Relaxed structures: BaYNO

Films of BaYNO were cut with (010), (100) or (110) faces. Each has the bulk's composition, and bare surfaces. Indices refer to the conventional cell of the ordered crystal (Pca21). The in-plane lattice was held at the bulk's, and all atoms relaxed.

BaYNO (Pca21), relaxed in r2SCAN+rVV10:
{"group": "Pca2_1", "cell": {"a": 7.203, "b": 8.477, "c": 5.416}, "sites": [["Ba", "4a", 0.0828, 0.1388, 0.986], ["N", "4a", 0.0987, 0.5991, 0.4246], ["O", "4a", 0.0481, 0.1565, 0.4737], ["Y", "4a", 0.0911, 0.6088, 0.0015]]}

The (010) surface of BaYNO (Pca21), 8.4 Å film, relaxed in HSE06:
16
Lattice="5.5692 0 0 0 7.112 0 0 0 19.0751" pbc="T T F"
Ba 2.847 4.067 6.475
Ba 0.062 6.601 6.475
O 0.178 4.093 6.771
O 2.963 6.575 6.771
Y 2.735 0.61 8.627
Y 5.52 2.946 8.627
N 0.444 0.692 8.65
N 3.229 2.864 8.65
N 0.444 4.248 10.425
Y 2.735 4.166 10.448
N 3.229 6.42 10.425
Y 5.52 6.502 10.448
O 0.178 0.537 12.304
O 2.963 3.019 12.304
Ba 2.847 0.511 12.6
Ba 0.062 3.045 12.6

The (010) surface of BaYNO (Pca21), 8.4 Å film, relaxed in PBEsol:
16
Lattice="5.4289 0 0 0 7.1353 0 0 0 19.0751" pbc="T T F"
Ba 2.798 4.081 6.461
Ba 0.083 6.621 6.461
O 0.16 4.122 6.787
O 2.874 6.581 6.787
Y 2.695 0.614 8.628
N 0.396 0.688 8.64
N 3.111 2.88 8.64
Y 5.409 2.953 8.628
Y 2.695 4.182 10.447
N 0.396 4.255 10.435
N 3.111 6.448 10.435
Y 5.409 6.521 10.447
O 0.16 0.554 12.288
O 2.874 3.014 12.288
Ba 2.798 0.514 12.614
Ba 0.083 3.054 12.614

The (010) surface of BaYNO (Pca21), 8.4 Å film, relaxed in r2SCAN:
16
Lattice="5.5167 0 0 0 7.1655 0 0 0 19.0751" pbc="T T F"
Ba 2.839 4.093 6.444
Ba 0.081 6.655 6.444
O 0.162 4.122 6.758
O 2.921 6.626 6.758
Y 2.726 0.616 8.623
N 0.418 0.695 8.642
N 3.176 2.888 8.642
Y 5.485 2.966 8.623
N 0.418 4.278 10.433
N 3.176 6.471 10.433
Y 2.726 4.199 10.453
Y 5.485 6.549 10.453
O 0.162 0.54 12.317
O 2.921 3.043 12.317
Ba 2.839 0.51 12.631
Ba 0.081 3.072 12.631

The (010) surface of BaYNO (Pca21), 8.4 Å film, relaxed in r2SCAN+rVV10:
16
Lattice="5.4186 0 0 0 7.2011 0 0 0 19.0751" pbc="T T F"
Ba 2.806 4.112 6.431
Ba 0.097 6.69 6.431
O 0.152 4.144 6.76
O 2.861 6.658 6.76
Y 2.702 0.622 8.622
N 0.377 0.695 8.636
N 3.086 2.905 8.636
Y 5.411 2.978 8.622
N 0.377 4.296 10.439
N 3.086 6.506 10.439
Y 2.702 4.223 10.454
Y 5.411 6.579 10.454
O 0.152 0.543 12.315
O 2.861 3.057 12.315
Ba 2.806 0.511 12.645
Ba 0.097 3.089 12.645

The (100) surface of BaYNO (Pca21), 10.7 Å film, relaxed in r2SCAN+rVV10:
24
Lattice="8.4749 0 0 0 5.4186 0 0 0 21.5447" pbc="T T F"
Ba 1.166 2.755 6.476
N 5.065 0.509 6.575
Y 5.162 2.657 6.625
O 1.273 0.24 6.964
O 7.16 2.819 7.5
Y 3.279 0.016 7.832
Ba 7.295 0.056 7.767
N 3.365 3.07 7.837
N 3.397 0.398 10.083
Y 3.308 2.686 10.114
Ba 7.315 2.77 10.191
O 7.145 0.134 10.45
O 1.33 2.843 11.094
Ba 1.159 0.06 11.354
Y 5.166 5.396 11.431
N 5.077 3.107 11.461
N 5.11 0.36 13.708
Y 5.196 2.725 13.713
Ba 1.18 2.766 13.777
O 1.315 0.11 14.044
O 7.201 2.949 14.58
Y 3.312 5.367 14.92
N 3.41 3.219 14.97
Ba 7.309 0.046 15.068

The (110) surface of BaYNO (Pca21), 10.9 Å film, relaxed in HSE06:
32
Lattice="5.5692 0 0 0 11.0385 0 0 0 23.2621" pbc="T T F"
Ba 2.894 0.821 6.552
O 0.18 0.997 6.914
Ba 2.803 5.565 7.321
O 0.339 5.242 7.542
N 3.225 3.106 7.789
Y 5.511 3.078 7.765
Y 5.513 0.033 8.992
N 3.226 10.991 8.978
Ba 0.041 7.065 9.515
O 2.917 7.276 9.519
Y 2.694 2.002 9.697
N 0.407 2.08 9.676
Y 2.735 9.343 10.489
N 0.487 9.51 10.555
Ba 2.801 5.324 11.28
O 0.181 5.51 11.538
O 2.966 2.721 11.724
Ba 0.016 2.906 11.982
N 3.272 9.759 12.707
Y 5.52 9.926 12.774
N 3.192 6.151 13.586
Y 5.479 6.228 13.565
O 0.133 0.955 13.743
Ba 2.826 1.165 13.747
Y 2.728 8.197 14.27
N 0.442 8.278 14.284
N 0.44 5.124 15.473
Y 2.726 5.152 15.498
O 3.123 2.989 15.72
Ba 0.019 2.666 15.941
O 2.965 7.234 16.348
Ba 0.11 7.409 16.71

The (110) surface of BaYNO (Pca21), 10.9 Å film, relaxed in PBEsol:
32
Lattice="5.4289 0 0 0 11.0348 0 0 0 23.2621" pbc="T T F"
Ba 2.826 0.83 6.558
O 0.179 1.011 6.942
Ba 2.774 5.563 7.32
O 0.29 5.245 7.544
N 3.104 3.098 7.817
Y 5.401 3.077 7.802
Y 5.4 0.016 8.996
N 3.109 10.977 8.973
Ba 0.059 7.064 9.488
O 2.835 7.271 9.5
Y 2.657 1.987 9.736
N 0.354 2.061 9.723
Y 2.696 9.323 10.493
N 0.444 9.479 10.561
Ba 2.758 5.304 11.229
O 0.166 5.509 11.497
O 2.88 2.719 11.766
Ba 0.044 2.924 12.033
N 3.159 9.783 12.701
Y 5.41 9.939 12.769
N 3.068 6.167 13.539
Y 5.371 6.241 13.526
O 0.12 0.957 13.762
Ba 2.774 1.164 13.774
Y 2.686 8.212 14.266
N 0.395 8.286 14.289
N 0.389 5.13 15.445
Y 2.687 5.151 15.46
O 3.004 2.982 15.719
Ba 0.059 2.664 15.942
O 2.894 7.217 16.32
Ba 0.111 7.398 16.704

The (110) surface of BaYNO (Pca21), 10.9 Å film, relaxed in r2SCAN:
32
Lattice="5.5167 0 0 0 11.1132 0 0 0 23.2621" pbc="T T F"
Ba 2.874 0.832 6.521
O 0.175 1.017 6.902
Ba 2.812 5.612 7.29
O 0.295 5.284 7.515
N 3.17 3.133 7.783
Y 5.476 3.106 7.762
Y 5.477 0.034 8.984
N 3.175 11.07 8.966
Ba 0.057 7.12 9.484
O 2.881 7.335 9.491
Y 2.688 2.015 9.706
N 0.379 2.093 9.689
Y 2.726 9.403 10.482
N 0.465 9.571 10.553
Ba 2.799 5.35 11.241
O 0.169 5.549 11.515
O 2.927 2.737 11.747
Ba 0.041 2.936 12.021
N 3.223 9.828 12.709
Y 5.484 9.996 12.78
N 3.137 6.193 13.573
Y 5.446 6.271 13.556
O 0.123 0.951 13.771
Ba 2.816 1.166 13.778
N 0.417 8.33 14.297
Y 2.719 8.252 14.279
N 0.412 5.154 15.479
Y 2.717 5.18 15.501
O 3.053 3.002 15.747
Ba 0.053 2.674 15.972
O 2.934 7.269 16.36
Ba 0.116 7.455 16.741

The (110) surface of BaYNO (Pca21), 10.9 Å film, relaxed in r2SCAN+rVV10:
32
Lattice="5.4186 0 0 0 11.1212 0 0 0 23.2621" pbc="T T F"
Ba 2.831 0.849 6.512
O 0.169 1.042 6.91
Ba 2.797 5.63 7.262
O 0.243 5.305 7.491
Y 5.405 3.122 7.781
N 3.075 3.15 7.796
Y 5.403 0.035 8.984
N 3.088 11.082 8.958
Ba 0.075 7.132 9.462
O 2.83 7.353 9.477
Y 2.669 2.02 9.728
N 0.339 2.097 9.716
Y 2.7 9.409 10.483
N 0.425 9.569 10.552
Ba 2.776 5.343 11.197
O 0.16 5.552 11.487
O 2.869 2.74 11.775
Ba 0.067 2.949 12.065
N 3.134 9.845 12.71
Y 5.409 10.004 12.779
N 3.049 6.195 13.546
Y 5.378 6.273 13.534
O 0.121 0.94 13.785
Ba 2.785 1.16 13.8
N 0.379 8.331 14.304
Y 2.694 8.257 14.278
N 0.366 5.142 15.466
Y 2.695 5.17 15.481
O 2.952 2.988 15.771
Ba 0.088 2.663 16
O 2.878 7.25 16.352
Ba 0.122 7.443 16.75
